Ti4Co4SbAs3 (P-43m)

Ti4Co4SbAs3 was built from TiCoSb (F-43m) by replacing 75% of the Sb by As in an ordered pattern.

Method
The geometry is from PBE (VASP, 450 eV cutoff) under symmetry constraints. Values from the machine-learned potential MACE-MPA-0+D3(BJ) and PBEsol (our DFT code) follow a separate relaxation.

Computing times, on virtual CPUs of a shared Intel Xeon (Granite Rapids) server
Method | k-points | One run
PBE (VASP) | 4×4×4 | not given
PBEsol (our DFT code) | 4×4×4 | 25 s on 1 CPU
MACE-MPA-0+D3(BJ) | n/a | under 1 s on 1 CPU
One run is the wall time to compute the 12-atom cell from scratch, at fixed geometry with those k-points, plus any analysis of its bands, orbitals and charges, which differs between methods.

The properties listed below are for a state with no moment on Co.

Structure
Cubic, P-43m (No. 215), with a = 5.683 Å
Ti 3c (0, 1/2, 1/2), 1a (0, 0, 0)
Co 4e (0.245, 0.245, 0.755)
As 3d (0, 0, 1/2)
Sb 1b (1/2, 1/2, 1/2)

Properties
Property | PBE | MACE-MPA-0+D3(BJ) | PBEsol
Band gap (eV) | 1.19 | n/a | 1.23
Formation energy (eV/atom) | −0.769 | −0.775 | −0.833
Volume per atom (Å³) | 15.29 | 15.09 | 14.74
Bulk modulus (GPa) | 155 | 194 | 172
Harmonic-mean electron mass (m_e) | 3.034 | n/a | 3.024
Shear modulus (GPa) | 84 | 82 | 93
Debye temperature from elasticity (K) | 463 | 458 | 482

In PBE the gap is nearly direct in this ordered cell; the valence edge is mainly Co d; the conduction edge is mainly Co d and Ti d.

Stability
At 0 K, PBE finds no imaginary vibration at the zone centre. Its PBE energy of mixing from TiCoSb and TiCoAs in the F-43m structure is +25 meV/atom.